Relaxed structures: KAs2

Films of KAs2 were cut with (010) or (110) faces. Each has the bulk's composition, and bare surfaces. The in-plane lattice was held at the bulk's, and all atoms relaxed.

KAs2 (C2/m), relaxed in PBEsol:
{"group": "C2/m", "cell": {"a": 12.931, "b": 3.633, "c": 8.884, "beta": 124.95}, "sites": [["As", "4i", 0.0291, 0.5, 0.7779], ["As", "4i", 0.0694, 0, 0.4468], ["K", "4i", 0.1893, 0, 0.1811]]}

The (010) surface of KAs2 (C2/m), 10.9 Å film, relaxed in HSE06:
36
Lattice="10.8814 0.0251 0 -1.2251 8.9377 0 0 0 22.0829" pbc="T T F"
As 5.411 1.168 5.975
K 8.057 3.919 5.97
K 1.6 5.044 5.97
As 4.245 7.795 5.975
As -0.029 2.201 6.73
As 9.685 6.762 6.73
K 2.408 0.149 7.629
K 7.248 8.813 7.629
As 5.332 2.387 7.997
As 4.325 6.576 7.997
As 9.97 3.111 8.633
As -0.314 5.852 8.633
As 6.13 1.05 9.859
K 2.56 4.305 9.923
K 7.096 4.658 9.923
As 3.526 7.913 9.859
As -0.014 2.148 10.621
As 9.67 6.814 10.621
As 4.842 2.333 11.462
As 4.815 6.63 11.462
K 2.268 0.177 12.16
As 9.579 3.457 12.224
As 0.077 5.506 12.224
K 7.388 8.786 12.16
As 5.739 1.395 13.45
As 3.917 7.567 13.45
As 10.378 2.119 14.086
As -0.722 6.844 14.086
K 2.42 4.332 14.454
K 7.237 4.631 14.454
As 4.857 2.28 15.353
As 4.799 6.682 15.353
K 7.653 0.588 16.113
As 10.299 3.338 16.107
As -0.642 5.624 16.107
K 2.003 8.375 16.113

The (010) surface of KAs2 (C2/m), 10.9 Å film, relaxed in PBEsol:
36
Lattice="10.7015 -0.0002 0 -1.2254 8.7991 0 0 0 22.0829" pbc="T T F"
As 5.337 1.166 5.981
K 7.907 3.839 5.988
K 1.569 4.96 5.988
As 4.139 7.633 5.981
As -0.022 2.133 6.73
As 9.498 6.666 6.73
K 2.408 0.136 7.66
K 7.068 8.663 7.66
As 5.262 2.391 8.008
As 4.214 6.408 8.008
As 9.778 3.041 8.631
As -0.302 5.758 8.631
As 6.055 1.038 9.871
K 2.485 4.205 9.893
K 6.992 4.594 9.893
As 3.421 7.761 9.871
As -0.018 2.073 10.624
As 9.494 6.726 10.624
As 4.756 2.327 11.459
As 4.72 6.472 11.459
K 2.253 0.194 12.19
As 9.385 3.362 12.211
As 0.091 5.437 12.211
K 7.223 8.605 12.19
As 5.662 1.358 13.452
As 3.814 7.441 13.452
As 10.177 2.009 14.075
As -0.701 6.79 14.075
K 2.33 4.264 14.422
K 7.146 4.535 14.422
As 4.76 2.266 15.352
As 4.716 6.533 15.352
K 7.532 0.56 16.095
As 10.103 3.234 16.102
As -0.627 5.565 16.102
K 1.944 8.238 16.095

The (010) surface of KAs2 (C2/m), 10.9 Å film, relaxed in r2SCAN:
36
Lattice="10.7757 0.049 0 -1.1934 8.8972 0 0 0 22.0829" pbc="T T F"
As 5.354 1.185 6.005
K 7.931 3.937 5.957
K 1.651 5.009 5.957
As 4.229 7.761 6.005
As -0.021 2.17 6.665
As 9.604 6.776 6.665
K 2.39 0.138 7.699
K 7.192 8.809 7.699
As 5.252 2.405 8.028
As 4.33 6.541 8.028
As 9.876 3.117 8.565
As -0.294 5.83 8.565
As 6.057 1.092 9.908
K 2.535 4.305 9.91
K 7.048 4.641 9.91
As 3.526 7.854 9.908
As 0.009 2.104 10.553
As 9.573 6.842 10.553
As 4.782 2.369 11.53
As 4.8 6.577 11.53
K 2.256 0.168 12.173
As 9.51 3.43 12.175
As 0.072 5.516 12.175
K 7.326 8.778 12.173
As 5.691 1.406 13.518
As 3.892 7.541 13.518
As 10.315 2.117 14.055
As -0.733 6.829 14.055
K 2.401 4.335 14.384
K 7.181 4.611 14.384
As 4.813 2.303 15.418
As 4.77 6.643 15.418
K 7.636 0.585 16.126
As 10.213 3.337 16.077
As -0.631 5.609 16.077
K 1.946 8.361 16.126

The (110) surface of KAs2 (C2/m), 13.7 Å film, relaxed in HSE06:
24
Lattice="6.835 0.0041 0 -1.8449 7.5114 0 0 0 26.5482" pbc="T T F"
As 1.198 1.701 6.53
K 4.576 1.686 7.03
As 1.028 3.361 8.046
As 2.624 5.125 8.128
K -0.953 6.339 8.299
As 2.082 6.756 9.779
As -0.294 2.819 9.945
K 3.195 2.592 10.737
As -0.531 4.783 11.394
As 1.767 5.523 11.862
K 6.42 0.123 12.089
As 1.084 7.418 13.244
As 5.743 3.392 13.305
K 2.251 3.174 14.459
As 5.06 5.286 14.686
As 0.523 6.022 15.154
K 5.476 0.706 15.811
As 2.13 0.475 16.603
As 4.745 4.053 16.769
K 0.945 4.466 18.25
As 4.202 5.684 18.42
As -1.037 7.444 18.502
K 4.096 1.612 19.518
As 0.639 1.593 20.018

The (110) surface of KAs2 (C2/m), 13.7 Å film, relaxed in PBEsol:
24
Lattice="6.716 0.0004 0 -1.8169 7.4107 0 0 0 26.5482" pbc="T T F"
As 1.253 1.56 6.586
K 4.563 1.548 7.097
As 1.026 3.283 8.036
As 2.67 5.038 8.153
K -0.873 6.175 8.357
As 2.14 6.666 9.799
As -0.276 2.748 9.974
K 3.14 2.554 10.71
As -0.487 4.723 11.426
As 1.835 5.457 11.911
K 6.356 0.142 12.121
As 5.609 3.297 13.296
As 1.093 7.363 13.253
K 2.163 3.107 14.428
As 4.867 5.202 14.638
As 0.473 5.936 15.122
K 5.379 0.695 15.838
As 2.079 0.5 16.574
As 4.562 3.993 16.749
K 0.859 4.484 18.192
As 4.032 5.621 18.395
As -1.04 7.376 18.512
K 3.955 1.7 19.451
As 0.55 1.688 19.962

The (110) surface of KAs2 (C2/m), 13.7 Å film, relaxed in r2SCAN:
24
Lattice="6.804 0.0209 0 -1.8181 7.444 0 0 0 26.5482" pbc="T T F"
As 1.248 1.617 6.533
K 4.601 1.608 7.055
As 1.042 3.31 8.007
As 2.677 5.068 8.123
K -0.899 6.225 8.327
As 2.152 6.697 9.77
As -0.243 2.735 9.937
K 3.21 2.582 10.711
As -0.513 4.696 11.393
As 1.798 5.483 11.868
K 6.398 0.128 12.123
As 1.104 7.393 13.229
As 5.718 3.343 13.319
K 2.242 3.163 14.425
As 5.024 5.253 14.68
As 0.531 6.019 15.155
K 5.43 0.71 15.838
As 2.08 0.536 16.611
As 4.671 4.038 16.778
K 0.917 4.49 18.221
As 4.145 5.667 18.425
As -1.023 7.404 18.542
K 4.039 1.683 19.493
As 0.588 1.653 20.015
